Relaxed structures: TaB2

The amount of P in strained TaB2 was varied, by putting it in place of one B atom in cells of 24, 12 and 6 atoms. In each cell the atoms and the lattice normal to the strained plane relaxed.

P substituting for B in TaB2 (P6/mmm), under +0.75% of biaxial strain in the (0001) plane, 6.25% P, relaxed in PBE (GPAW):
{"group": "P-6m2", "cell": {"a": 6.242, "c": 6.784}, "sites": [["B", "1b", 0, 0, 0.5], ["B", "1c", "1/3", "2/3", 0], ["B", "1d", "1/3", "2/3", 0.5], ["B", "3j", 0.0015, 0.5008, 0], ["B", "3j", 0.3542, 0.1771, 0], ["B", "3k", 0.3325, 0.1663, 0.5], ["B", "3k", 0.5005, 0.001, 0.5], ["P", "1a", 0, 0, 0], ["Ta", "2i", "2/3", "1/3", 0.2597], ["Ta", "6n", 0.1702, 0.3404, 0.2627]]}

P substituting for B in TaB2 (P6/mmm), under +0.75% of biaxial strain in the (0001) plane, 12.5% P, relaxed in PBE (GPAW):
12
Lattice="-3.1209 0 -3.4707 3.1209 0 -3.4707 3.1209 -5.4056 0" pbc="T T T"
Ta 1.56 -2.655 -6.859
B 1.56 -4.518 -5.206
B 3.03 -3.549 -5.206
B -0.022 -1.798 -5.206
B 1.56 -1.002 -5.206
Ta 1.56 -2.655 -3.553
Ta 0 -0.055 -3.471
Ta 3.121 -0.055 -3.471
P 1.56 -4.485 -1.735
B 3.212 -3.549 -1.735
B 0.022 -1.798 -1.735
B 1.56 -0.91 -1.735

P substituting for B in TaB2 (P6/mmm), under +0.75% of biaxial strain in the (0001) plane, 25% P, relaxed in PBE (GPAW):
6
Lattice="3.1209 0 0.3018 -1.5605 2.7028 0.0017 0.7569 0.4419 8.359" pbc="T T T"
B -0.249 1.627 1.418
P 1.235 0.681 2.322
Ta 0.975 0.54 4.884
B 0.827 2.256 6.512
B 2.385 1.353 6.619
Ta 2.232 3.066 8.314
